Crystal record: Ni4GaAl3 (P4/mmm)

This crystal was modelled from Ni4ZnAl3 (P4/mmm; itself made from NiAl by substitution) by replacing Zn by Ga.

Method
We optimised the atoms and lattice with plane-wave PBEsol in VASP, keeping the symmetry. For comparison we relaxed it with the machine-learned potential PET-OMat-S.

Computing times, on virtual CPUs of a shared server
Method | k-points | One run
PBEsol (VASP) | 6×6×12 | 1.9 min on 1 CPU
TPSS (VASP) | 6×6×12 | 5.9 min on 4 CPUs
PET-OMat-S | n/a | under 1 s on 1 CPU
One run is the wall time to compute the 8-atom cell from scratch, at fixed geometry with those k-points, plus any analysis of its bands, orbitals and charges, which differs between methods.

The density of states is a broadened average over interpolated bands, and can be 20% or more from the value at the Fermi level itself. The properties listed below are for a state with no moment on Ni.

Structure
The crystal is tetragonal (P4/mmm). Its primitive cell in extended XYZ format, in Å:
8
Lattice="5.7128 0 0 0 5.7128 0 0 0 2.8841" pbc="T T T"
Al 2.856 0 1.442
Al 2.856 2.856 1.442
Al 0 2.856 1.442
Ni 1.43 4.282 0
Ni 1.43 1.43 0
Ni 4.282 4.282 0
Ni 4.282 1.43 0
Ga 0 0 1.442

Stability
At 0 K, PET-OMat-S finds no imaginary vibration in a supercell of 16 atoms.

Properties
Method | Formation energy (eV/atom) | Volume per atom (Å³) | Bulk modulus (GPa) | Density of states at E_F (states/eV per atom)
PBEsol | −0.619 | 11.77 | n/a | 0.42
PET-OMat-S | −0.580 | 12.08 | 157 | n/a

It has no band gap in PBEsol, and the states at the Fermi level are mainly Ni d.